Relaxed structures: Ge6STe5

In Ge6STe5, one Ge atom in 12 (site 4 of 6) was replaced by C, Cu or Ga. All runs used one cell of 24 atoms, in which the atoms and the lattice relaxed.

C substituting for Ge (site 4 of 6) in Ge6STe5 (P1), 1 in 12, relaxed in PBEsol (GPAW):
24
Lattice="6.8773 4.1809 -0.0233 -7.1195 4.1913 0.0401 3.2332 2.2961 10.0226" pbc="T T T"
Ge 0.003 4.229 0.148
Ge -7.028 4.24 0.271
Te -2.37 4.103 1.551
Te 4.591 4.138 1.567
Te 1.257 2.072 1.707
Te 1.187 6.082 1.911
Ge -1.244 2.236 3.344
Ge -1.435 6.461 3.423
Ge -4.785 4.386 3.526
C 1.911 4.799 3.656
Te 0.084 4.253 4.879
Te 3.211 6.135 4.925
Te -0.222 8.364 5.026
Te -3.652 6.357 5.112
Ge 4.531 4.444 6.829
Ge -2.391 4.565 6.776
Ge 7.797 6.437 6.848
Ge 0.807 6.44 6.891
S -1.276 6.221 8.224
S 5.723 6.183 8.234
Te 2.137 8.433 8.338
Te 2.2 4.211 8.411
Ge -0.367 4.517 9.936
Ge 6.681 4.559 9.855

Cu substituting for Ge (site 4 of 6) in Ge6STe5 (P1), 1 in 12, relaxed in PBEsol (GPAW):
24
Lattice="6.9359 4.1758 0.0034 -7.1795 4.1823 -0.0021 3.3066 2.2795 9.9186" pbc="T T T"
Ge -0.054 4.255 0.057
Ge 0.076 0.067 0.183
Te -2.381 4.104 1.555
Te 4.591 4.116 1.619
Te 1.284 2.131 1.734
Te 1.144 6.17 1.677
Ge -1.396 6.408 3.332
Ge -1.275 2.223 3.385
Ge -4.804 4.341 3.421
Cu 2.193 4.522 3.426
Te 0.019 4.16 4.889
Te 3.413 6.22 5.012
Te -3.649 6.307 5.007
Te -0.197 8.342 4.972
Ge -2.384 4.452 6.69
Ge 4.647 4.49 6.803
Ge 0.81 6.403 6.806
Ge 7.855 6.426 6.778
S -1.262 6.242 8.186
S 5.793 6.196 8.192
Te 2.243 4.229 8.299
Te 2.135 8.449 8.261
Ge 6.773 4.499 9.809
Ge -0.33 4.561 9.773

Ga substituting for Ge (site 4 of 6) in Ge6STe5 (P1), 1 in 12, relaxed in PBEsol (GPAW):
24
Lattice="7.03 4.167 0.0019 -7.2385 4.1042 -0.0128 3.36 2.2545 10.1015" pbc="T T T"
Ge -7.175 4.117 0.103
Ge -0.045 4.193 0.091
Te -2.383 4.082 1.566
Te 4.735 4.11 1.569
Te 1.289 2.048 1.666
Te 1.168 6.195 1.657
Ge -1.269 2.188 3.446
Ge -1.394 6.322 3.425
Ge -4.857 4.264 3.516
Ga 2.324 4.258 3.455
Te -0.048 4.163 5.023
Te -0.154 8.274 5.037
Te -3.621 6.218 5.121
Te 3.514 6.253 5.124
Ge -2.379 4.37 6.876
Ge 4.696 4.462 6.937
Ge 7.926 6.38 6.942
Ge 0.835 6.316 6.955
S -1.218 6.15 8.324
S 5.885 6.205 8.332
Te 2.291 4.223 8.411
Te 2.201 8.37 8.38
Ge -0.288 4.467 9.982
Ge 6.869 4.476 9.985
